SrGa2SiN4 (I-42m)

This crystal was built from CaGa2SiN4 (I-42m) by replacing Ca by Sr.

r2SCAN: meta-GGA DFT (VASP), gave the structure
HSE06: hybrid DFT (VASP), at the r2SCAN geometry
PBEsol: plane-wave DFT (VASP), relaxed for itself

Computing times, on virtual CPUs of a shared Intel Xeon server
Method | k-points | One run
r2SCAN (VASP) | 8×8×8 | 3.4 min on 1 CPU
PBEsol (VASP) | 8×8×8 | 88 s on 1 CPU
mBJ (VASP) | 8×8×8 | 3 min on 1 CPU
TASK (VASP) | 8×8×8 | 2.8 min on 1 CPU
M05-2X (VASP) | 4×4×4 | 12 min on 6 CPUs
HSE06 (VASP) | 4×4×4 | 10 min on 6 CPUs
One run is the wall time to compute the 8-atom cell from scratch, at fixed geometry with those k-points, plus any analysis of its bands, orbitals and charges, which differs between methods.

For the thermal conductivity, force constants were fitted to randomly displaced supercells, with k-meshes of their own, for the phonons' Boltzmann equation with three-phonon, four-phonon and isotope scattering. The crystal is perfect, ordered and at its 0 K volume, and conduction and scattering by electrons are left out. With r2SCAN or PBEsol, half of about 90 measured crystals came within a fifth and nine in ten within a factor of 2, not counting the softest and most anharmonic, for which no value is given. Where no program gave Born charges under r2SCAN, PBEsol's were used, which in eleven tests changed a value by up to 4%. A learned potential lacks long-range dipole forces, and is typically 10 to 25% from DFT.

Band gap (eV): r2SCAN gives 1.61, HSE06 gives 2.46, PBEsol gives 1.24
Formation energy (eV/atom): r2SCAN gives −0.844, PBEsol gives −0.793
Volume per atom (Å³): r2SCAN gives 12.17, PBEsol gives 12.06
Mean lattice thermal conductivity at 300 K (W/(m K)): r2SCAN gives 16.2, PBEsol gives 14.5

In r2SCAN the gap is indirect; the valence edge is mainly N p; the conduction edge is mainly Ga s and N s. M05-2X typically makes a semiconductor's gap 2.1 eV too wide. The hybrid M05-2X in the program VASP disagrees on the band gap, giving 5.66 eV.

At 0 K, r2SCAN finds no imaginary vibration at the zone centre.

The crystal is tetragonal, I-42m (No. 121), with a = 5.095 Å, c = 7.502 Å. Its sites are N 8i (0.306, 0.306, 0.140); Si 2b (0, 0, 1/2); Sr 2a (0, 0, 0); Ga 4d (0, 1/2, 1/4).